Relaxed structures: Pd2Al3

Superlattices of Pd2Al3 and Pd2Ga3 were built with (11-20) interfaces. Each has n planes of Al and then n of Ga, and n was varied. Each stands free: its atoms and lattice relaxed, so the two kinds of layer share one in-plane lattice. The two pure crystals are given unstrained, in the same structure.

Pd4Al3Ga3 (P2/m), 1 + 1 superlattice, relaxed in PBEsol (VASP):
{"group": "P2/m", "cell": {"a": 5.176, "b": 4.204, "c": 7.278, "beta": 90.18}, "sites": [["Al", "1f", 0, 0.5, 0.5], ["Al", "2n", 0.3566, 0.5, 0.1683], ["Ga", "1a", 0, 0, 0], ["Ga", "2m", 0.3593, 0, 0.6671], ["Pd", "2m", 0.153, 0, 0.3337], ["Pd", "2n", 0.157, 0.5, 0.8345]]}

Pd4Al3Ga3 (P2/c), 2 + 2 superlattice, relaxed in PBEsol (VASP):
{"group": "P2/c", "cell": {"a": 5.171, "b": 8.422, "c": 7.285, "beta": 90.01}, "sites": [["Al", "2e", 0, 0.1248, 0.75], ["Al", "4g", 0.3544, 0.1241, 0.4177], ["Ga", "2e", 0, 0.3738, 0.25], ["Ga", "4g", 0.3616, 0.3723, 0.9163], ["Pd", "4g", 0.1507, 0.3729, 0.5822], ["Pd", "4g", 0.1578, 0.1222, 0.0844]]}

Pd2Ga3 (P-3m1), relaxed in PBEsol (VASP):
{"group": "P-3m1", "cell": {"a": 4.237, "c": 5.172}, "sites": [["Ga", "1a", 0, 0, 0], ["Ga", "2d", "1/3", "2/3", 0.6382], ["Pd", "2d", "1/3", "2/3", 0.1503]]}
